Relaxed structures: Rb4PtPdC4

Films of Rb4PtPdC4 with (11-20) faces were cut to different thicknesses. Each has the bulk's composition, and bare surfaces. The in-plane lattice was held at the bulk's, and all atoms relaxed.

The (11-20) surface of Rb4PtPdC4 (P-3m1), 5.3 Å film, relaxed in PBEsol (VASP):
20
Lattice="9.2482 0 0 0 10.4337 0 0 0 15.6697" pbc="T T F"
Rb 2.31 1.647 6.135
Rb 6.936 3.591 6.132
Rb 2.312 6.842 6.132
Rb 6.938 8.787 6.135
Pd 0 0 7.838
Pd 4.624 0 7.832
C -0.001 1.981 7.837
C 4.623 1.981 7.833
C -0.001 3.253 7.836
C 4.623 3.253 7.834
Pt 0 5.217 7.835
Pt 4.624 5.217 7.834
C 0.001 7.181 7.836
C 4.625 7.181 7.834
C 0.001 8.452 7.837
C 4.625 8.452 7.833
Rb 6.934 1.647 9.535
Rb 2.312 3.591 9.538
Rb 6.936 6.842 9.538
Rb 2.314 8.787 9.535

The (11-20) surface of Rb4PtPdC4 (P-3m1), 8.0 Å film, relaxed in PBEsol (VASP):
30
Lattice="9.2482 0 0 0 10.4337 0 0 0 18.3395" pbc="T T F"
Rb 1.825 1.586 6.533
Rb 7.423 8.848 6.533
Pd 4.624 0 6.57
C 4.68 1.982 6.582
C 4.591 3.251 6.571
Rb 7.446 3.657 6.562
Pt 4.624 5.217 6.571
Rb 1.802 6.777 6.562
C 4.657 7.183 6.571
C 4.568 8.451 6.582
Pd 0 0 9.17
Rb 6.131 1.355 9.17
C 0.02 1.979 9.17
C 0.009 3.253 9.17
Rb 3.138 3.858 9.17
Pt 0 5.217 9.17
Rb 6.11 6.576 9.17
C 9.239 7.181 9.17
C 9.228 8.455 9.17
Rb 3.117 9.079 9.17
Pd 4.624 0 11.77
Rb 1.825 1.586 11.807
C 4.68 1.982 11.757
C 4.591 3.251 11.769
Rb 7.446 3.657 11.778
Pt 4.624 5.217 11.769
Rb 1.802 6.777 11.778
C 4.657 7.183 11.769
C 4.568 8.451 11.757
Rb 7.423 8.848 11.807

The (11-20) surface of Rb4PtPdC4 (P-3m1), 10.7 Å film, relaxed in PBEsol (VASP):
40
Lattice="9.2482 0 0 0 10.4337 0 0 0 21.0092" pbc="T T F"
Rb 1.859 1.651 6.435
Rb 7.403 3.585 6.441
Rb 1.845 6.849 6.441
Rb 7.389 8.783 6.435
Pd 4.624 0 6.857
C 4.673 1.982 6.868
C 4.588 3.251 6.86
Pt 4.624 5.217 6.857
C 4.66 7.183 6.86
C 4.576 8.451 6.868
Pd 0 0 8.833
Pt 0 5.217 8.841
C 9.246 1.98 8.856
C 0.01 3.252 8.857
C 9.238 7.181 8.857
C 0.002 8.454 8.856
Rb 6.167 1.395 9.393
Rb 3.087 3.843 9.393
Rb 6.161 6.591 9.393
Rb 3.081 9.038 9.393
Rb 1.543 1.395 11.616
Rb 7.711 3.843 11.616
Rb 1.537 6.591 11.616
Rb 7.706 9.038 11.616
Pd 4.624 0 12.176
C 4.622 1.98 12.153
C 4.635 3.252 12.152
Pt 4.624 5.217 12.168
C 4.614 7.181 12.152
C 4.626 8.454 12.153
C 0.049 1.982 14.141
C 9.212 3.251 14.15
C 0.036 7.183 14.15
C 9.2 8.451 14.141
Pd 0 0 14.153
Pt 0 5.217 14.152
Rb 6.483 1.651 14.574
Rb 2.779 3.585 14.569
Rb 6.469 6.849 14.569
Rb 2.765 8.783 14.574
